Hexagonal HgSiN2 from first principles

The starting structure is that of BN (P6_3/mmc), with B replaced by equal parts of Hg and Si in one ordered arrangement.

The geometry is from PBE+D3(BJ) (VASP, 520 eV cutoff) under symmetry constraints.

Computing times, on virtual CPUs of a shared server
Method | k-points | One run
PBE+D3(BJ) (VASP) | 13×13×7 | 40 s on 1 CPU
LAK (VASP) | 13×13×7 | 3.2 min on 1 CPU
One run is the wall time to compute the 4-atom cell from scratch, at fixed geometry with those k-points, plus any analysis of its bands, orbitals and charges, which differs between methods.

A machine-learned potential finds that this structure, once disturbed, distorts and gains at least 846 meV per atom. The density of states is a broadened average over interpolated bands, and can be 20% or more from the value at the Fermi level itself. The Fermi velocity is from interpolated bands, which at times puts it 10 to 20% too low.

The crystal is hexagonal, P-6m2 (No. 187), with a = 3.430 Å, c = 5.732 Å. Its sites are N 1e (2/3, 1/3, 0), 1d (1/3, 2/3, 1/2); Si 1b (0, 0, 1/2); Hg 1a (0, 0, 0).

At 0 K, local-orbital vdW-DF in the program SIESTA finds it unstable, with imaginary vibration at the zone centre (down to 192i cm⁻¹). In PBE+D3(BJ) it is unstable against its elements.

Property | PBE+D3(BJ)
Formation energy (eV/atom) | 1.165
Volume per atom (Å³) | 14.60
Density of states at E_F (states/eV per atom) | 0.46
Mean Fermi velocity (10⁵ m/s) | 4.0

It has no band gap in PBE+D3(BJ). Local-orbital vdW-DF in the program SIESTA disagrees on the volume per atom, giving 15.74 Å³.